Relaxed structures: SnO

Shear strain was applied to SnO between [001] and [100]. The strain is the decrease of the right angle between them, in hundredths of a radian. Only the atoms relaxed in the strained cells.

SnO (Pmn21), +0.75% shear strain between [001] and [100], relaxed in PBE+D3(BJ) (VASP):
{"group": "Pc", "cell": {"a": 3.351, "b": 5.723, "c": 5.098, "beta": 130.67}, "sites": [["O", "2a", 0.7208, 0.1182, 0.2196], ["Sn", "2a", 0.5292, 0.2357, 0.5304]]}

SnO (Pmn21), +1.5% shear strain between [001] and [100], relaxed in PBE+D3(BJ) (VASP):
{"group": "Pc", "cell": {"a": 3.351, "b": 5.723, "c": 5.079, "beta": 130.42}, "sites": [["O", "2a", 0.722, 0.1182, 0.2195], ["Sn", "2a", 0.528, 0.2357, 0.5305]]}

SnO (Pmn21), +2.25% shear strain between [001] and [100], relaxed in PBE+D3(BJ) (VASP):
{"group": "Pc", "cell": {"a": 3.351, "b": 5.723, "c": 5.06, "beta": 130.17}, "sites": [["O", "2a", 0.7231, 0.1183, 0.2195], ["Sn", "2a", 0.5269, 0.2357, 0.5305]]}
